Computed properties of FeRu4In5 (P4/mmm)

FeRu4In5 was derived from FeCo4Ga5 (P4/mmm) by replacing Ga by In, then replacing Co by Ru.

Method
VASP relaxed the cell in PBEsol, with PBE PAW potentials (Fe, Ru_pv, In_d), a 500 eV cutoff, Gaussian smearing of 0.1 eV. That geometry also served for r2SCAN (VASP) and v2-sregTM (VASP). A copy was also relaxed with the machine-learned potential SevenNet-l3i5.

Computing times, on virtual CPUs of a shared Intel Xeon server
Method | k-points | One run
PBEsol (VASP) | 11×11×2 | not given
r2SCAN (VASP) | 11×11×2 | not given
v2-sregTM (VASP) | 11×11×2 | not given
SevenNet-l3i5 | n/a | under 1 s on 1 CPU
PBEsol+DMFT (w2dynamics) | 12×12×2 | 16 min on 8 CPUs
One run is the wall time to compute the 10-atom cell from scratch, at fixed geometry with those k-points, plus any analysis of its bands, orbitals and charges, which differs between methods. DMFT's k-points and times are for primitive cells, which can have fewer atoms, and one run covers its bands and all the iterations of its loop.

v2-sregTM is a simplified and regularised form of Tao and Mo's meta-GGA. The density of states is a broadened average over interpolated bands, and can be 20% or more from the value at the Fermi level itself. The spins were started parallel, and another order may lie lower.

Structure
{"space_group": "P4/mmm (No. 123)", "abc_angstrom": [3.199, 3.199, 15.703], "angles": [90, 90, 90], "sites": [["Fe", "1a", 0, 0, 0], ["Ru", "2g", 0, 0, 0.1942], ["Ru", "2g", 0, 0, 0.3988], ["In", "1d", 0.5, 0.5, 0.5], ["In", "2h", 0.5, 0.5, 0.0978], ["In", "2h", 0.5, 0.5, 0.2979]]}

Stability
At 0 K, SevenNet-l3i5 finds no imaginary vibration in a supercell of 40 atoms. In PBEsol it is unstable against its elements.

Properties
Property | Method and value
Formation energy (eV/atom) | PBEsol gives 0.129, SevenNet-l3i5 gives 0.119
Spin moment per atom (μB) | PBEsol gives 0.23, r2SCAN gives 0.26, v2-sregTM gives 0.23
Volume per atom (Å³) | PBEsol gives 16.07, SevenNet-l3i5 gives 17.11
Bulk modulus (GPa) | SevenNet-l3i5 gives 154
Density of states at E_F (states/eV per atom) | PBEsol gives 1.12, r2SCAN gives 0.84, v2-sregTM gives 0.90

It has no band gap in PBEsol, and the states at the Fermi level are mainly Ru d and Fe d. Dynamical mean-field theory (PBEsol+DMFT in w2dynamics; U = 6.6 eV and J = 0.82 eV on Fe d; U = 4.7 eV and J = 0.62 eV on Ru d) describes the paramagnet at 600 K. Such results depend on U and J. The paramagnet is a metal whose carriers scatter strongly off the large moments of Fe, so no mass enhancement is given. It has unscreened d moments of up to 2.1 μB.